CoPt2Cu2 (R3m)

The starting structure is that of Cu (Fm-3m), with 1/5 of the Cu replaced by Co and 2/5 of the Cu replaced by Pt in one ordered arrangement.

Method
The DFT code relaxed the cell in PBEsol, with the DFT code's soft PAW datasets, plane waves to 420 eV, Gaussian smearing of 0.1 eV. A copy was also relaxed with the machine-learned potential PET-OMat-S.

Computing times, on virtual CPUs of a shared Intel Xeon (Granite Rapids) server
Method | k-points | One run
PBEsol | 15×15×15 | 76 s on 12 CPUs
PET-OMat-S | n/a | 1.2 s on 1 CPU
One run is the wall time to compute the 5-atom cell from scratch, at fixed geometry with those k-points, plus any analysis of its bands, orbitals and charges, which differs between methods.

The density of states is a broadened average over interpolated bands, and can be 20% or more from the value at the Fermi level itself. Bulk CoPt2Cu2 was computed with parallel spins. At its relaxed geometry under PBEsol, the lower of two antiparallel starts ends within 15 meV per magnetic atom, so the true order is left open.

Properties
Formation energy (eV/atom): PBEsol gives −0.028, PET-OMat-S gives −0.056
Spin moment per atom (μB): PBEsol gives 0.39
Volume per atom (Å³): PBEsol gives 12.94, PET-OMat-S gives 13.44
Bulk modulus (GPa): PET-OMat-S gives 188
Density of states at E_F (states/eV per atom): PBEsol gives 0.77

It has no band gap in PBEsol, and the states at the Fermi level are mainly Co d and Pt d.

Stability
At 0 K, PET-OMat-S finds no imaginary vibration in a supercell of 80 atoms.

Structure
The crystal is trigonal (R3m). Its primitive cell in extended XYZ format, in Å:
5
Lattice="-1.3323 -2.3076 0 -1.3323 2.3076 0 1.3323 0.7692 -10.5203" pbc="T T T"
Co -1.332 0.769 -4.155
Cu 0 1.538 -8.406
Cu -1.332 -0.769 -2.199
Pt 0 0 -0.036
Pt 0 0 -6.244